Relaxed structures: Si4GeC3

In Si4GeC3, every Si atom was replaced by Nb or Ta. Each began in the structure of Si4GeC3, and the atoms and the lattice relaxed within its symmetry.

Si4GeC3 (P-43m), relaxed in LDA (our DFT code):
{"group": "P-43m", "cell": {"a": 4.621}, "sites": [["C", "3c", 0, 0.5, 0.5], ["Ge", "1a", 0, 0, 0], ["Si", "4e", 0.2733, 0.2733, 0.2733]]}

Si4GeC3 (P-43m), relaxed in WC (SIESTA):
{"group": "P-43m", "cell": {"a": 4.682}, "sites": [["C", "3c", 0, 0.5, 0.5], ["Ge", "1a", 0, 0, 0], ["Si", "4e", 0.2731, 0.2731, 0.2731]]}

Nb4GeC3 (P-43m), unstable to distortion according to a learned potential, relaxed in PBE (Quantum ESPRESSO):
{"group": "P-43m", "cell": {"a": 5.081}, "sites": [["C", "3c", 0, 0.5, 0.5], ["Ge", "1a", 0, 0, 0], ["Nb", "4e", 0.2904, 0.2904, 0.2904]]}

Nb4GeC3 (P-43m), unstable to distortion according to a learned potential, relaxed in r2SCAN (our DFT code):
{"group": "P-43m", "cell": {"a": 5.07}, "sites": [["C", "3c", 0, 0.5, 0.5], ["Ge", "1a", 0, 0, 0], ["Nb", "4e", 0.2888, 0.2888, 0.2888]]}

Nb4GeC3 (P-43m), unstable to distortion according to a learned potential, relaxed in WC (SIESTA):
{"group": "P-43m", "cell": {"a": 5.056}, "sites": [["C", "3c", 0, 0.5, 0.5], ["Ge", "1a", 0, 0, 0], ["Nb", "4e", 0.29, 0.29, 0.29]]}

Ta4GeC3 (P-43m), relaxed in LDA (our DFT code):
{"group": "P-43m", "cell": {"a": 4.995}, "sites": [["C", "3c", 0, 0.5, 0.5], ["Ge", "1a", 0, 0, 0], ["Ta", "4e", 0.2896, 0.2896, 0.2896]]}

Ta4GeC3 (P-43m), relaxed in WC (SIESTA):
{"group": "P-43m", "cell": {"a": 5.039}, "sites": [["C", "3c", 0, 0.5, 0.5], ["Ge", "1a", 0, 0, 0], ["Ta", "4e", 0.2895, 0.2895, 0.2895]]}
